InAlSeS (Pnma)

This crystal was derived from InAlS2 (I4/mcm) by relaxing it anew from a structure of space group Pnma, then replacing 50% of the S by Se in an ordered pattern.

VASP relaxed the cell in r2SCAN+rVV10, with PBE PAW potentials (Al, S, Se, In_d), a 450 eV cutoff, Gaussian smearing of 0.02 eV. That geometry also served for the hybrid HSE06 (VASP) and LAK (VASP). A copy was also relaxed with rev-vdW-DF2 (VASP).

Computing times, on virtual CPUs of a shared AMD EPYC server
Method | k-points | One run
r2SCAN+rVV10 (VASP) | 3×7×2 | 3.2 min on 8 CPUs
rev-vdW-DF2 (VASP) | 3×7×2 | 2.1 min on 8 CPUs
LAK (VASP) | 3×7×2 | 32 min on 2 CPUs
mTASK (VASP) | 3×7×2 | 29 min on 2 CPUs
HSE12 (VASP) | 2×4×1 | 3 min on 12 CPUs
HSE06 (VASP) | 2×5×2 | 13 min on 16 CPUs
One run is the wall time to compute the 16-atom cell from scratch, at fixed geometry with those k-points, plus any analysis of its bands, orbitals and charges, which differs between methods. Semilocal runs correct the energies, forces and stresses of HSE06 (VASP) for a coarse k-mesh, and a single run's time leaves them out.

The formation energy's elemental references include the S8 molecule. The HSE06 k-mesh is coarse, which can put its gap about 0.05 eV off.

Property | r2SCAN+rVV10 | HSE06 | rev-vdW-DF2 | LAK
Band gap (eV) | 0.82 | 0.99 | 0.63 | 1.02
Formation energy (eV/atom) | −0.841 | n/a | −0.774 | n/a
Volume per atom (Å³) | 25.11 | n/a | 25.29 | n/a
Harmonic-mean electron mass (m_e) | 0.250 | 0.238 | 0.241 | n/a
Harmonic-mean hole mass (m_e) | 0.41 | 0.39 | 0.47 | n/a

In r2SCAN+rVV10 the gap is indirect; the valence edge is mainly In s and Se p; the conduction edge is mainly In p. mTASK in the program VASP disagrees on the band gap, giving 1.70 eV.

Its r2SCAN+rVV10 energy of mixing from InAlS2 and InAlSe2 in the Pnma structure is −17 meV/atom.

Orthorhombic, Pnma (No. 62), with a = 8.028 Å, b = 3.749 Å, c = 13.349 Å
Al 4c (0.001, 1/4, 0.4060)
Se 4c (0.148, 1/4, 0.2589)
S 4c (0.154, 1/4, 0.5540)
In 4c (0.056, 1/4, 0.8635)

Al has 3 S at 2.31 to 2.33 and 1 Se at 2.29 Å.